Relaxed structures: Pt

The crystal structure of Pt was changed from fcc to bcc or hcp. The composition was held, and the atoms and the lattice relaxed within each structure's symmetry.

Pt (P63/mmc), relaxed in AM05 (Quantum ESPRESSO):
{"group": "P6_3/mmc", "cell": {"a": 2.723, "c": 4.681}, "sites": [["Pt", "2c", "1/3", "2/3", 0.25]]}
